Tetragonal BaSrBi6 from first principles

The starting structure is that of BaBi3 (Pm-3m), with half of the Ba replaced by Sr in one ordered arrangement.

How was it computed?
PBEsol: plane-wave DFT (VASP), gave the structure
PET-OMAD-S: machine-learned potential, relaxed for itself

Computing times, on virtual CPUs of a shared server
Method | k-points | One run
PBEsol (VASP) | 7×7×4 | not given
MS2 (GPAW) | 7×7×4 | 3.8 min on 8 CPUs
PET-OMAD-S | n/a | under 1 s on 1 CPU
One run is the wall time to compute the 8-atom cell from scratch, at fixed geometry with those k-points, plus any analysis of its bands, orbitals and charges, which differs between methods.

The density of states is a broadened average over interpolated bands, and can be 20% or more from the value at the Fermi level itself. The k-mesh alone can make changes of about 3% in the density of states, so its trend here is hardly resolved.

Where are the atoms?
The crystal is tetragonal (P4/mmm). Its primitive cell in POSCAR format:
BaSrBi6
1.0
5.006 0 0
0 0 -5.006
0 10.181 0
Sr Ba Bi
1 1 6
Direct
0 0 0.5
0 0 0
0.5 0.5 0
0 0.5 0.2552
0.5 0 0.2552
0.5 0.5 0.5
0 0.5 0.7448
0.5 0 0.7448

What does the calculation predict?
Property | Method and value
Formation energy (eV/atom) | PBEsol gives −0.501, PET-OMAD-S gives −0.521
Volume per atom (Å³) | PBEsol gives 31.89, PET-OMAD-S gives 31.65
Bulk modulus (GPa) | PET-OMAD-S gives 46
Density of states at E_F (states/eV per atom) | PBEsol gives 0.54
Highest phonon at Γ (cm⁻¹) | PBEsol gives 118, PET-OMAD-S gives 115

It has no band gap in PBEsol, and the states at the Fermi level are mainly Bi p. With 10×10×5 k-points in place of 7×7×4, PBEsol gives a density of states at E_F of 0.48 states/eV per atom. Local-orbital PBE in the program CP2K disagrees on the volume per atom, giving 34.42 Å³.

What is known of its stability?
At 0 K, PBEsol finds no imaginary vibration at the zone centre.